Crystal record: Cu2MnTiS2Se2 (Fmm2)

This crystal was built from Cu2ZnGeS2Se2 (Fmm2) by replacing Ge by Ti, then replacing Zn by Mn.

Method
HSE06: hybrid DFT (our DFT code), gave the structure
r2SCAN: meta-GGA DFT (our DFT code), relaxed for itself
LDA+U: plane-wave DFT (VASP; U = 4 eV on Mn d, U = 5.2 eV on Cu d, U = 5 eV on Zn d), at the HSE06 geometry

Computing times, on virtual CPUs of a shared AMD EPYC server
Method | k-points | One run
HSE06 (our DFT code) | 3×3×3 | 94 s on 2 CPUs
r2SCAN (our DFT code) | 5×5×5 | 2.4 min on 2 CPUs
LDA+U (VASP) | 5×5×5 | not given
r2SCAN+rVV10 (our DFT code) | 5×5×5 | 1.8 min on 1 CPU
MS0 (VASP) | 5×5×5 | not given
r2SCANh (our DFT code) | 3×3×3 | 2.5 min on 2 CPUs
One run is the wall time to compute the 8-atom cell from scratch, at fixed geometry with those k-points, plus any analysis of its bands, orbitals and charges, which differs between methods. Semilocal runs correct the energies, forces and stresses of HSE06 (our DFT code) and r2SCANh (our DFT code) for a coarse k-mesh, and a single run's time leaves them out.

The formation energy's elemental references include antiferromagnetic fcc Mn and the S8 molecule. The HSE06 k-mesh is coarse, which can put its gap about 0.05 eV off. Bulk Cu2MnTiS2Se2 was computed with parallel spins. At its relaxed geometry under PBEsol, the lower of two antiparallel starts ends about 25 meV per magnetic atom lower, so the moment, gap and stability given are not the ground state's.

Structure
Orthorhombic, Fmm2 (No. 42), with a = 7.909 Å, b = 7.919 Å, c = 10.884 Å
S 8d (0.262, 0, 0.1121)
Cu 8b (1/4, 1/4, 0.0027)
Mn 4a (0, 0, 0.2305)
Ti 4a (0, 0, 0.7316)
Se 8c (0, 0.262, 0.3674)

Properties
Property | Method and value
Band gap (eV) | HSE06 gives 1.57, r2SCAN gives 0.74, LDA+U gives 0.80
Formation energy (eV/atom) | HSE06 gives −0.880, r2SCAN gives −0.861
Spin moment per atom (μB) | HSE06 gives 0.62, r2SCAN gives 0.62, LDA+U gives 0.63
Volume per atom (Å³) | HSE06 gives 21.30, r2SCAN gives 20.78
Harmonic-mean hole mass (m_e) | LDA+U gives 1.03
Highest TO phonon at Γ (cm⁻¹) | HSE06 gives 403, r2SCAN gives 397

PBEsol in our DFT code disagrees on the harmonic-mean hole mass, giving 0.36 m_e. The machine-learned potential PET-OMat-S+D3(BJ) disagrees on the formation energy, giving −0.629 eV/atom.

Stability
At 0 K, HSE06 finds no imaginary vibration at the zone centre.